Relaxed structures: MgCu2GeTe4

One point defect at a time was put into MgCu2GeTe4: Cu vacancy (site 1 of 2); Li interstitial. The perfect cell has 32 atoms. Its lattice was held, and the atoms relaxed.

MgCu2GeTe4 (I-4), relaxed in PBEsol (GPAW):
{"group": "I-4", "cell": {"a": 6.054, "c": 12.155}, "sites": [["Cu", "2a", 0, 0, 0], ["Cu", "2d", 0, 0.5, 0.75], ["Ge", "2b", 0, 0, 0.5], ["Mg", "2c", 0, 0.5, 0.25], ["Te", "8g", 0.2282, 0.7392, 0.878]]}

A neutral Cu vacancy (site 1 of 2) in MgCu2GeTe4 (I-4), 32-atom cell, relaxed in PBEsol (GPAW):
{"group": "I-4", "cell": {"a": 8.562, "c": 24.309}, "sites": [["Cu", "2b", 0, 0, 0.5], ["Cu", "2c", 0, 0.5, 0.25], ["Cu", "2d", 0, 0.5, 0.75], ["Cu", "8g", 0.245, 0.7499, 0.1236], ["Ge", "4e", 0, 0, 0.2505], ["Ge", "4f", 0, 0.5, 0.0027], ["Mg", "8g", 0.2405, 0.2503, 0.1224], ["Te", "8g", 0.0156, 0.7538, 0.561], ["Te", "8g", 0.016, 0.2555, 0.8115], ["Te", "8g", 0.0168, 0.2569, 0.3119], ["Te", "8g", 0.0201, 0.7637, 0.0562]]}

A neutral Li interstitial in MgCu2GeTe4 (I-4), 32-atom cell, relaxed in PBEsol (GPAW):
33
Lattice="6.0544 6.0544 0 -6.0544 6.0544 0 0 6.0544 12.1547" pbc="T T T"
Ge -3.132 9.034 0.129
Te -1.381 4.508 1.355
Te 1.357 7.624 1.392
Te -1.32 10.629 1.403
Te -4.832 7.49 1.504
Cu 0.034 9.116 2.933
Cu -0.076 3.043 2.965
Mg -3.042 6.002 2.974
Mg 3.039 6.096 2.956
Te -1.453 7.716 4.44
Te 1.444 4.412 4.462
Te 1.485 10.404 4.549
Te 4.552 7.741 4.555
Cu -2.998 9.117 5.912
Ge -0.017 12.082 5.934
Ge -0.005 6.065 5.96
Cu 3.013 9.071 6.095
Te 1.749 13.471 7.335
Te 1.625 7.471 7.501
Te 4.484 10.598 7.53
Te -1.657 10.662 7.454
Mg 0.161 14.958 8.917
Mg 0.046 9.147 8.982
Cu -2.999 12.119 9.035
Cu 3.022 12.08 9.007
Te -1.596 7.525 10.515
Te -4.499 10.716 10.526
Te 1.566 10.732 10.632
Li 4.516 10.655 10.574
Te -1.621 13.591 10.581
Cu -0.006 6.115 11.97
Cu -0.04 12.178 12.02
Ge -3.068 9.098 12.09
